LiLaSn2O6 (R3)

LiLaSn2O6 was derived from LiAlSn2O6 (R3) by replacing Al by La.

Our DFT code relaxed the cell in r2SCAN, with our DFT code's soft PAW datasets, plane waves to 500 eV, Gaussian smearing of 0.02 eV. That geometry also served for the hybrid HSE06 (our DFT code). A copy was also relaxed with PBEsol (our DFT code) and the machine-learned potential SevenNet-0+D3(BJ).

Computing times, on virtual CPUs of a shared AMD EPYC server
Method | k-points | One run
r2SCAN (our DFT code) | 7×7×7 | 66 s on 1 CPU
PBEsol (our DFT code) | 7×7×7 | 35 s on 1 CPU
r2SCAN (our DFT code, second run) | 7×7×7 | 42 s on 1 CPU
ωB97X (VASP) | 4×4×4 | not given
HSE06 (our DFT code) | 4×4×4 | 71 s on 1 CPU
SevenNet-0+D3(BJ) | n/a | under 1 s on 1 CPU
One run is the wall time to compute the 10-atom cell from scratch, at fixed geometry with those k-points, plus any analysis of its bands, orbitals and charges, which differs between methods.

Property | r2SCAN | HSE06 | PBEsol | SevenNet-0+D3(BJ)
Band gap (eV) | 3.12 | 4.05 | 2.43 | n/a
Formation energy (eV/atom) | −2.336 | n/a | −2.184 | −2.248
Volume per atom (Å³) | 12.52 | n/a | 12.49 | 12.68
Mean static permittivity | 32.9 | n/a | 31.3 | n/a
Bulk modulus (GPa) | n/a | n/a | 134 | 130
Harmonic-mean electron mass (m_e) | 0.430 | n/a | 0.444 | n/a
Harmonic-mean hole mass (m_e) | 2.00 | n/a | 2.00 | n/a
Mean electronic permittivity | 4.16 | n/a | 4.64 | n/a
Shear modulus (GPa) | n/a | n/a | 64 | 59

In r2SCAN the gap is indirect; the valence edge is mainly O p; the conduction edge is mainly Sn s, O s and O p. ωB97X typically makes a semiconductor's gap 4.2 eV too wide. The hybrid ωB97X in the program VASP disagrees on the band gap, giving 9.03 eV.

At 0 K, r2SCAN finds no imaginary vibration at the zone centre.

Trigonal, R3 (No. 146, hexagonal axes), with a = 5.586 Å, c = 13.900 Å
Li 3a (0, 0, 0.9927)
O 9b (0.3461, 0.0903, 0.2030), 9b (0.0053, 0.6080, 0.0328)
La 3a (0, 0, 0.5241)
Sn 3a (0, 0, 0.2813), 3a (0, 0, 0.7759)

Li has 6 O at 2.27 to 2.35 Å; La has 3 O at 2.34 Å; Sn has 6 O at 2.04 to 2.08 Å.